Orthorhombic TaTi2CoSi4 from first principles

TaTi2CoSi4 was built from ZrTi2NiSi4 (Pmm2; itself made from TiSi by substitution) by replacing Ni by Pd, then replacing Zr by Ta, then replacing Pd by Co.

PBEsol: plane-wave DFT (VASP), gave the structure
PET-OMat-S: machine-learned potential, relaxed for itself

Computing times, on virtual CPUs of a shared server
Method | k-points | One run
PBEsol (VASP) | 10×5×8 | 3.7 min on 1 CPU
MS2 (VASP) | 10×5×8 | 3 min on 8 CPUs
PET-OMat-S | n/a | under 1 s on 1 CPU
One run is the wall time to compute the 8-atom cell from scratch, at fixed geometry with those k-points, plus any analysis of its bands, orbitals and charges, which differs between methods.

A machine-learned potential finds that this structure, once disturbed, distorts and gains at least 148 meV per atom. The density of states is a broadened average over interpolated bands, and can be 20% or more from the value at the Fermi level itself. The properties listed below are for a state with no moment on Co.

Orthorhombic, Pmmm (No. 47), with a = 3.588 Å, b = 4.249 Å, c = 7.144 Å
Si 2q (0, 0, 0.272), 2t (1/2, 1/2, 0.263)
Ti 1g (0, 1/2, 1/2), 1b (1/2, 0, 0)
Co 1d (1/2, 0, 1/2)
Ta 1e (0, 1/2, 0)

At 0 K, PET-OMat-S finds it unstable, with imaginary vibration at the zone centre (down to 174i cm⁻¹).

Method | Formation energy (eV/atom) | Volume per atom (Å³) | Density of states at E_F (states/eV per atom)
PBEsol | −0.436 | 13.61 | 0.82
PET-OMat-S | −0.356 | 14.16 | n/a

It has no band gap in PBEsol, and the states at the Fermi level are mainly Ti d and Co d.